Computed properties of TiMoN (P21/c)

TiMoN was built from TiMoN (Imma; itself made from Mo2N by substitution) by rearranging the Ti and Mo atoms into a pattern of space group P21/c.

How was it computed?
The geometry is from PBEsol (VASP, 520 eV cutoff) under symmetry constraints. Values from the machine-learned potential PET-OMAD-S follow a separate relaxation.

Computing times, on virtual CPUs of a shared server
Method | k-points | One run
PBEsol (VASP) | 6×6×5 | 3.9 min on 2 CPUs
r2SCAN (VASP) | 6×6×5 | 2.9 min on 8 CPUs
PET-OMAD-S | n/a | under 1 s on 1 CPU
One run is the wall time to compute the 12-atom cell from scratch, at fixed geometry with those k-points, plus any analysis of its bands, orbitals and charges, which differs between methods.

The density of states is a broadened average over interpolated bands, and can be 20% or more from the value at the Fermi level itself.

Where are the atoms?
The crystal is monoclinic (P21/c). Its primitive cell in POSCAR format:
TiMoN
1.0
-2.0598 2.0598 4.0309
2.1126 -2.1126 4.0836
4.2058 4.2058 0
N Ti Mo
4 4 4
Direct
0.4923 0.2529 0.1235
0.0062 0.7457 0.6235
0.0062 0.2457 0.3765
0.4923 0.7529 0.8765
0.2434 0.0084 0.1217
0.2551 0.4902 0.3783
0.2434 0.5084 0.8783
0.2551 0.9902 0.6217
0.7567 0.4858 0.6315
0.7418 0.0127 0.8685
0.7567 0.9858 0.3685
0.7418 0.5127 0.1315

What is known of its stability?
At 0 K, local-orbital PBE in the program SIESTA finds no imaginary vibration at the zone centre.

What does the calculation predict?
Formation energy (eV/atom): PBEsol gives −0.980, PET-OMAD-S gives −1.006
Volume per atom (Å³): PBEsol gives 11.87, PET-OMAD-S gives 11.87
Bulk modulus (GPa): PET-OMAD-S gives 214
Density of states within 0.4 eV of E_F (states/eV per atom): PBEsol gives 0.66
Shear modulus (GPa): PET-OMAD-S gives 91
Debye temperature from elasticity (K): PET-OMAD-S gives 513

It has no band gap in PBEsol, and the states at the Fermi level are mainly Ti d and Mo d.